Trigonal CsNaGeF6 from first principles

This crystal was modelled from CsLiGeF6 (P312) by replacing Li by Na.

Method
Structure relaxed by PBEsol in the program VASP. Relaxed separately: the hybrid HSE06 (VASP) and the machine-learned potential PET-MAD-S 1.6.

Computing times, on virtual CPUs of a shared Intel Xeon server
Method | k-points | One run
PBEsol (VASP) | 5×5×4 | 2 min on 1 CPU
MN15-L (VASP) | 5×5×4 | 22 min on 2 CPUs
r2SCAN (VASP) | 5×5×4 | 2.9 min on 2 CPUs
PBE0 (VASP) | 3×3×3 | 1.8 min on 16 CPUs
HSE06 (VASP) | 3×3×3 | 2.1 min on 12 CPUs
PET-MAD-S 1.6 | n/a | under 1 s on 1 CPU
One run is the wall time to compute the 9-atom cell from scratch, at fixed geometry with those k-points, plus any analysis of its bands, orbitals and charges, which differs between methods. Semilocal runs correct the energies, forces and stresses of PBE0 (VASP) and HSE06 (VASP) for a coarse k-mesh, and a single run's time leaves them out.

The HSE06 k-mesh is coarse, which can put its gap about 0.05 eV off.

Structure
The crystal is trigonal (P312). Its primitive cell in JSON:
{"lattice_angstrom": [[5.6699, 0.0, 0.0], [-2.8349, 4.9103, 0.0], [0.0, 0.0, 6.0969]], "species": ["Na", "F", "F", "F", "F", "F", "F", "Ge", "Cs"], "fractional": [[0.3333, 0.6667, 0.5], [0.4111, 0.0634, 0.6716], [0.9366, 0.3477, 0.6716], [0.6523, 0.5889, 0.6716], [0.9366, 0.5889, 0.3284], [0.6523, 0.0634, 0.3284], [0.4111, 0.3477, 0.3284], [0.6667, 0.3333, 0.5], [0.0, 0.0, 0.0]]}

Properties
Property | Method and value
Band gap (eV) | PBEsol gives 6.03, HSE06 gives 8.31
Formation energy (eV/atom) | PBEsol gives −2.757, HSE06 gives −2.856, PET-MAD-S 1.6 gives −2.970
Volume per atom (Å³) | PBEsol gives 18.86, HSE06 gives 19.35, PET-MAD-S 1.6 gives 18.83
Mean static permittivity | PBEsol gives 5.3
Bulk modulus (GPa) | PBEsol gives 23, PET-MAD-S 1.6 gives 26
Harmonic-mean electron mass (m_e) | PBEsol gives 0.651, HSE06 gives 0.591

In PBEsol the gap is direct; the valence edge is mainly F p. MN15-L in the program VASP disagrees on the harmonic-mean electron mass, giving 1.010 m_e.

Stability
At 0 K, PBEsol finds no imaginary vibration at the zone centre.